Relaxed structures: MoGe2

In MoGe2, every Mo atom was replaced by V, Nb or Ta. Each began in the structure of MoGe2, and the atoms and the lattice relaxed within its symmetry.

MoGe2 (Pnma), relaxed in r2SCAN:
{"group": "Pnma", "cell": {"a": 6.351, "b": 3.46, "c": 8.576}, "sites": [["Ge", "4c", 0.0634, 0.25, 0.1315], ["Ge", "4c", 0.1352, 0.25, 0.5404], ["Mo", "4c", 0.2498, 0.25, 0.829]]}

MoGe2 (Pnma), relaxed in r2SCAN+D3(BJ):
{"group": "Pnma", "cell": {"a": 6.317, "b": 3.442, "c": 8.541}, "sites": [["Ge", "4c", 0.0635, 0.25, 0.1312], ["Ge", "4c", 0.1352, 0.25, 0.5404], ["Mo", "4c", 0.2499, 0.25, 0.8288]]}

MoGe2 (Pnma), relaxed in HSE12:
{"group": "Pnma", "cell": {"a": 6.311, "b": 3.438, "c": 8.514}, "sites": [["Ge", "4c", 0.0612, 0.25, 0.1321], ["Ge", "4c", 0.1362, 0.25, 0.5399], ["Mo", "4c", 0.2496, 0.75, 0.3284]]}

MoGe2 (Pnma), relaxed in HSE06:
{"group": "Pnma", "cell": {"a": 6.324, "b": 3.445, "c": 8.533}, "sites": [["Ge", "4c", 0.0612, 0.25, 0.1323], ["Ge", "4c", 0.1361, 0.25, 0.5401], ["Mo", "4c", 0.2496, 0.75, 0.3285]]}

VGe2 (Pnma), relaxed in r2SCAN:
{"group": "Pnma", "cell": {"a": 6.267, "b": 3.413, "c": 8.516}, "sites": [["Ge", "4c", 0.0667, 0.25, 0.139], ["Ge", "4c", 0.1357, 0.25, 0.544], ["V", "4c", 0.2499, 0.75, 0.329]]}

VGe2 (Pnma), relaxed in PBEsol:
{"group": "Pnma", "cell": {"a": 6.248, "b": 3.382, "c": 8.474}, "sites": [["Ge", "4c", 0.0639, 0.25, 0.1393], ["Ge", "4c", 0.1362, 0.25, 0.545], ["V", "4c", 0.2493, 0.75, 0.3292]]}

VGe2 (Pnma), relaxed in HSE12:
{"group": "Pnma", "cell": {"a": 6.195, "b": 3.422, "c": 8.433}, "sites": [["Ge", "4c", 0.0638, 0.25, 0.1481], ["Ge", "4c", 0.1382, 0.25, 0.5421], ["V", "4c", 0.2497, 0.25, 0.8281]]}

VGe2 (Pnma), relaxed in HSE06:
{"group": "Pnma", "cell": {"a": 6.208, "b": 3.43, "c": 8.458}, "sites": [["Ge", "4c", 0.0639, 0.25, 0.1474], ["Ge", "4c", 0.1381, 0.25, 0.5424], ["V", "4c", 0.2497, 0.25, 0.8284]]}

NbGe2 (Pnma), relaxed in r2SCAN:
{"group": "Pnma", "cell": {"a": 6.476, "b": 3.507, "c": 8.997}, "sites": [["Ge", "4c", 0.081, 0.25, 0.1326], ["Ge", "4c", 0.1311, 0.25, 0.5427], ["Nb", "4c", 0.2438, 0.25, 0.8285]]}

NbGe2 (Pnma), relaxed in PBEsol:
{"group": "Pnma", "cell": {"a": 6.445, "b": 3.476, "c": 8.942}, "sites": [["Ge", "4c", 0.0774, 0.25, 0.1322], ["Ge", "4c", 0.1317, 0.25, 0.543], ["Nb", "4c", 0.2449, 0.25, 0.828]]}

NbGe2 (Pnma), relaxed in r2SCAN+D3(BJ):
{"group": "Pnma", "cell": {"a": 6.443, "b": 3.483, "c": 8.959}, "sites": [["Ge", "4c", 0.0806, 0.25, 0.1312], ["Ge", "4c", 0.1311, 0.25, 0.5427], ["Nb", "4c", 0.2443, 0.25, 0.8281]]}

NbGe2 (Pnma), relaxed in HSE12:
{"group": "Pnma", "cell": {"a": 6.447, "b": 3.476, "c": 8.954}, "sites": [["Ge", "4c", 0.0791, 0.25, 0.13], ["Ge", "4c", 0.1315, 0.25, 0.5427], ["Nb", "4c", 0.246, 0.25, 0.827]]}

NbGe2 (Pnma), relaxed in HSE06:
{"group": "Pnma", "cell": {"a": 6.458, "b": 3.485, "c": 8.966}, "sites": [["Ge", "4c", 0.0787, 0.25, 0.1309], ["Ge", "4c", 0.1316, 0.25, 0.5428], ["Nb", "4c", 0.2457, 0.25, 0.8273]]}

TaGe2 (Pnma), relaxed in r2SCAN:
{"group": "Pnma", "cell": {"a": 6.476, "b": 3.49, "c": 8.941}, "sites": [["Ge", "4c", 0.0797, 0.25, 0.1318], ["Ge", "4c", 0.1302, 0.25, 0.5428], ["Ta", "4c", 0.2444, 0.25, 0.8284]]}

TaGe2 (Pnma), relaxed in PBEsol:
{"group": "Pnma", "cell": {"a": 6.455, "b": 3.464, "c": 8.903}, "sites": [["Ge", "4c", 0.0767, 0.25, 0.1314], ["Ge", "4c", 0.1308, 0.25, 0.5433], ["Ta", "4c", 0.2452, 0.25, 0.8281]]}

TaGe2 (Pnma), relaxed in HSE12:
{"group": "Pnma", "cell": {"a": 6.464, "b": 3.466, "c": 8.929}, "sites": [["Ge", "4c", 0.0789, 0.25, 0.1288], ["Ge", "4c", 0.1302, 0.25, 0.5431], ["Ta", "4c", 0.246, 0.25, 0.8274]]}

TaGe2 (Pnma), relaxed in HSE06:
{"group": "Pnma", "cell": {"a": 6.474, "b": 3.475, "c": 8.937}, "sites": [["Ge", "4c", 0.0785, 0.25, 0.13], ["Ge", "4c", 0.1304, 0.25, 0.5431], ["Ta", "4c", 0.2456, 0.25, 0.8276]]}

TaGe2 (Pnma), held on the lattice of MoGe2, relaxed in r2SCAN:
{"group": "Pnma", "cell": {"a": 6.351, "b": 3.46, "c": 8.575}, "sites": [["Ge", "4c", 0.078, 0.25, 0.1306], ["Ge", "4c", 0.1288, 0.25, 0.5411], ["Ta", "4c", 0.2431, 0.25, 0.828]]}

TaGe2 (Pnma), held on the lattice of MoGe2, relaxed in PBEsol:
{"group": "Pnma", "cell": {"a": 6.322, "b": 3.434, "c": 8.55}, "sites": [["Ge", "4c", 0.076, 0.25, 0.1309], ["Ge", "4c", 0.1295, 0.25, 0.5416], ["Ta", "4c", 0.2434, 0.25, 0.8281]]}

TaGe2 (Pnma), held on the lattice of MoGe2, relaxed in HSE12:
{"group": "Pnma", "cell": {"a": 6.312, "b": 3.439, "c": 8.512}, "sites": [["Ge", "4c", 0.0777, 0.25, 0.1286], ["Ge", "4c", 0.1291, 0.25, 0.5407], ["Ta", "4c", 0.2444, 0.25, 0.8267]]}

TaGe2 (Pnma), held on the lattice of MoGe2, relaxed in HSE06:
{"group": "Pnma", "cell": {"a": 6.325, "b": 3.445, "c": 8.532}, "sites": [["Ge", "4c", 0.0773, 0.25, 0.1294], ["Ge", "4c", 0.1292, 0.25, 0.5409], ["Ta", "4c", 0.244, 0.25, 0.8271]]}
